Monoclinic Ge6S3Se2Te from first principles

This crystal was built from Pb6S3Se2Te (C2/m) by replacing Pb by Ge.

The geometry is from r2SCAN (our DFT code, 500 eV cutoff) under symmetry constraints. Values from PBEsol (our DFT code) and the machine-learned potential PET-MAD-S 1.6 follow a separate relaxation.

Computing times, on virtual CPUs of a shared AMD EPYC server
Method | k-points | One run
r2SCAN (our DFT code) | 9×5×9 | 2.3 min on 2 CPUs
r2SCAN (VASP) | 9×5×9 | not given
PBEsol (our DFT code) | 9×5×9 | 79 s on 2 CPUs
TM (VASP) | 9×5×9 | not given
SCAN (VASP) | 9×5×9 | not given
HSE06 (our DFT code) | 9×5×9 | 2.4 min on 16 CPUs
PET-MAD-S 1.6 | n/a | under 1 s on 1 CPU
One run is the wall time to compute the 12-atom cell from scratch, at fixed geometry with those k-points, plus any analysis of its bands, orbitals and charges, which differs between methods.

The formation energy's elemental references include the S8 molecule.

The crystal is monoclinic (C2/m). Its primitive cell in POSCAR format:
Ge6S3Se2Te
1.0
0 3.8853 0
-1.7084 0 8.078
8.6913 -1.9426 0.1433
S Se Te Ge
3 2 1 6
Direct
0 0.5 0
0.3534 0.2207 0.7068
0.6466 0.7793 0.2932
0.3231 0.7004 0.6461
0.6769 0.2997 0.3539
0 0 0
0.1582 0.5938 0.3165
0.8418 0.4062 0.6835
0.1716 0.0942 0.3432
0.8284 0.9058 0.6568
0.4965 0.2711 0.9931
0.5035 0.7289 0.0069

Property | r2SCAN | PBEsol | PET-MAD-S 1.6
Formation energy (eV/atom) | −0.126 | −0.218 | −0.139
Volume per atom (Å³) | 22.81 | 21.17 | 22.90
Bulk modulus (GPa) | n/a | 47 | 37
Shear modulus (GPa) | n/a | 39 | 28
Debye temperature from elasticity (K) | n/a | 319 | 273
Highest TO phonon at Γ (cm⁻¹) | n/a | 216 | 247

It has no band gap in r2SCAN.

The polar vibrations of monochalcogenides of Ge, Sn or Pb are sensitive to the pseudopotential, the basis and, with a narrow gap or none, the k-mesh. Under one functional, two programs can differ on them by tens of cm⁻¹, and even on whether the cell is stable, so a difference between methods needn't come from the functional. At 0 K, PBEsol finds it unstable, with imaginary vibration at the zone centre (down to 69i cm⁻¹).